Relaxed structures: InGa2AlSb4

One point defect at a time was put into InGa2AlSb4: Al-on-Ga antisite (site 1 of 2); Ga vacancy (site 2 of 2); Sb interstitial. The perfect cell has 32 atoms. Its lattice was held, and the atoms relaxed.

A neutral Al-on-Ga antisite (site 1 of 2) in InGa2AlSb4 (R3m), 32-atom cell, relaxed in r2SCAN (VASP):
{"group": "R3m", "cell": {"a": 8.838, "c": 43.387}, "sites": [["Al", "3a", 0, 0, 0.2498], ["Al", "3a", 0, 0, 0.9977], ["Al", "9b", 0.1667, 0.3334, 0.3312], ["Ga", "3a", 0, 0, 0.5021], ["Ga", "9b", 0.0006, 0.5003, 0.5021], ["Ga", "9b", 0.1667, 0.3335, 0.5831], ["In", "3a", 0, 0, 0.7506], ["In", "9b", 0.0001, 0.5001, 0.7507], ["Sb", "3a", 0, 0, 0.0591], ["Sb", "3a", 0, 0, 0.3114], ["Sb", "3a", 0, 0, 0.5634], ["Sb", "3a", 0, 0, 0.8156], ["Sb", "9b", 0, 0.5, 0.3113], ["Sb", "9b", 0.0001, 0.5, 0.8158], ["Sb", "9b", 0.0001, 0.5001, 0.0592], ["Sb", "9b", 0.0011, 0.5005, 0.5634]]}

A neutral Al-on-Ga antisite (site 1 of 2) in InGa2AlSb4 (R3m), 32-atom cell, relaxed in PBEsol (GPAW):
{"group": "R3m", "cell": {"a": 8.792, "c": 43.134}, "sites": [["Al", "3a", 0, 0, 0.2498], ["Al", "3a", 0, 0, 0.9978], ["Al", "9b", 0.1667, 0.3334, 0.3312], ["Ga", "3a", 0, 0, 0.502], ["Ga", "9b", 0.0005, 0.5002, 0.5019], ["Ga", "9b", 0.1667, 0.3334, 0.5831], ["In", "3a", 0, 0, 0.7506], ["In", "9b", 0.0001, 0.5, 0.7507], ["Sb", "3a", 0, 0, 0.0593], ["Sb", "3a", 0, 0, 0.3115], ["Sb", "3a", 0, 0, 0.5634], ["Sb", "3a", 0, 0, 0.8155], ["Sb", "9b", 0, 0.5, 0.3113], ["Sb", "9b", 0.0001, 0.5, 0.8157], ["Sb", "9b", 0.001, 0.5005, 0.5633], ["Sb", "9b", 0.1667, 0.3334, 0.3927]]}

A neutral Ga vacancy (site 2 of 2) in InGa2AlSb4 (R3m), 32-atom cell, relaxed in r2SCAN (VASP):
{"group": "R3m", "cell": {"a": 8.838, "c": 43.387}, "sites": [["Al", "3a", 0, 0, 0.997], ["Al", "9b", 0.0003, 0.5001, 0.9977], ["Ga", "3a", 0, 0, 0.2491], ["Ga", "9b", 0.0095, 0.5047, 0.2483], ["Ga", "9b", 0.1698, 0.3397, 0.8349], ["In", "3a", 0, 0, 0.7518], ["In", "9b", 0.0003, 0.5002, 0.7534], ["Sb", "3a", 0, 0, 0.0593], ["Sb", "3a", 0, 0, 0.3109], ["Sb", "3a", 0, 0, 0.556], ["Sb", "3a", 0, 0, 0.8168], ["Sb", "9b", 0.0015, 0.5007, 0.5631], ["Sb", "9b", 0.0016, 0.5008, 0.0595], ["Sb", "9b", 0.002, 0.501, 0.3105], ["Sb", "9b", 0.1761, 0.3522, 0.1516]]}

A neutral Ga vacancy (site 2 of 2) in InGa2AlSb4 (R3m), 32-atom cell, relaxed in PBEsol (GPAW):
{"group": "R3m", "cell": {"a": 8.792, "c": 43.134}, "sites": [["Al", "3a", 0, 0, 0.4972], ["Al", "9b", 0.0003, 0.5001, 0.4978], ["Ga", "3a", 0, 0, 0.7488], ["Ga", "9b", 0.0121, 0.5061, 0.7478], ["Ga", "9b", 0.1711, 0.3422, 0.3343], ["In", "3a", 0, 0, 0.2521], ["In", "9b", 0.1669, 0.3338, 0.5875], ["Sb", "3a", 0, 0, 0.0533], ["Sb", "3a", 0, 0, 0.317], ["Sb", "3a", 0, 0, 0.5601], ["Sb", "3a", 0, 0, 0.8109], ["Sb", "9b", 0.002, 0.501, 0.5598], ["Sb", "9b", 0.002, 0.501, 0.0628], ["Sb", "9b", 0.0023, 0.5011, 0.8103], ["Sb", "9b", 0.1812, 0.3624, 0.6524]]}

A neutral Sb interstitial in InGa2AlSb4 (R3m), 32-atom cell, relaxed in r2SCAN (VASP):
33
Lattice="-8.8382 0 0 4.4191 -7.6541 0 0 -5.1027 14.4625" pbc="T T T"
Sb -0.517 -7.646 2.346
Sb -3.55 -7.45 2.312
Sb -6.769 -3.96 2.547
Sb -2.29 -3.424 2.499
In 2.323 -8.055 3.162
In -0.314 -5.151 3.549
In -4.361 -5.08 3.64
Sb -8.272 -1.954 4.085
In -4.732 -2.119 4.303
Sb 2.111 -8.825 6.27
Sb -0.125 -5.053 6.412
Sb -4.536 -5.074 6.486
Sb -2.363 -8.906 6.583
Ga -0.016 -10.148 7.344
Ga 2.072 -6.36 7.292
Ga -2.318 -6.301 7.317
Ga 4.197 -10.162 7.354
Sb -6.743 -6.305 9.936
Sb -4.569 -10.16 9.983
Sb -0.066 -10.153 9.996
Sb -2.311 -6.344 9.976
Ga -2.317 -11.394 10.706
Ga -4.545 -7.6 10.763
Ga -0.088 -7.597 10.79
Ga 2.115 -11.458 10.867
Sb -2.289 -11.378 13.348
Sb -4.506 -7.568 13.425
Sb -0.106 -7.615 13.448
Sb 2.166 -11.396 13.544
Al -0.094 -12.653 14.2
Al -0.02 -5.068 14.235
Al -2.324 -8.869 14.32
Al 2.126 -8.81 14.324

A neutral Sb interstitial in InGa2AlSb4 (R3m), 32-atom cell, relaxed in PBEsol (GPAW):
33
Lattice="-8.7922 0 0 4.3961 -7.6143 0 0 -5.0762 14.3781" pbc="T T T"
Sb -0.508 -7.65 2.327
Sb -3.474 -7.459 2.304
Sb -2.278 -3.378 2.527
Sb -6.726 -3.95 2.556
In 2.329 -7.937 3.111
In -0.32 -5.152 3.507
In -4.324 -5.107 3.601
Sb -8.28 -1.98 4.094
In -4.713 -2.145 4.292
Sb 2.111 -8.769 6.178
Sb -0.114 -5.01 6.349
Sb -4.516 -5.025 6.43
Sb -2.343 -8.84 6.533
Ga 2.063 -6.322 7.23
Ga -0.001 -10.072 7.298
Ga 4.179 -10.093 7.296
Ga -2.302 -6.242 7.257
Sb -4.557 -10.112 9.921
Sb -0.062 -10.104 9.945
Sb -6.71 -6.273 9.872
Sb -2.301 -6.312 9.911
Ga -2.312 -11.333 10.641
Ga -4.524 -7.564 10.694
Ga -0.09 -7.558 10.728
Ga 2.101 -11.409 10.825
Sb -2.299 -11.32 13.284
Sb -4.475 -7.524 13.348
Sb -0.12 -7.583 13.378
Sb 2.153 -11.314 13.493
Al -0.098 -12.578 14.103
Al -0.041 -5.053 14.175
Al -2.319 -8.828 14.27
Al 2.116 -8.736 14.263
